Relaxed structures: BaSi2

Hydrostatic pressure was applied to BaSi2. The atoms and the lattice relaxed at each pressure.

BaSi2 (P6/mmm), at 0.5 GPa, relaxed in PBEsol:
{"group": "P6/mmm", "cell": {"a": 4.082, "c": 4.976}, "sites": [["Ba", "1a", 0, 0, 0], ["Si", "2d", "1/3", "2/3", 0.5]]}

BaSi2 (P6/mmm), at 1 GPa, relaxed in PBEsol:
{"group": "P6/mmm", "cell": {"a": 4.072, "c": 4.961}, "sites": [["Ba", "1a", 0, 0, 0], ["Si", "2d", "1/3", "2/3", 0.5]]}

BaSi2 (P6/mmm), at 1.5 GPa, relaxed in PBEsol:
{"group": "P6/mmm", "cell": {"a": 4.063, "c": 4.944}, "sites": [["Ba", "1a", 0, 0, 0], ["Si", "2d", "1/3", "2/3", 0.5]]}

BaSi2 (P6/mmm), at 2 GPa, relaxed in PBEsol:
{"group": "P6/mmm", "cell": {"a": 4.056, "c": 4.929}, "sites": [["Ba", "1a", 0, 0, 0], ["Si", "2d", "1/3", "2/3", 0.5]]}
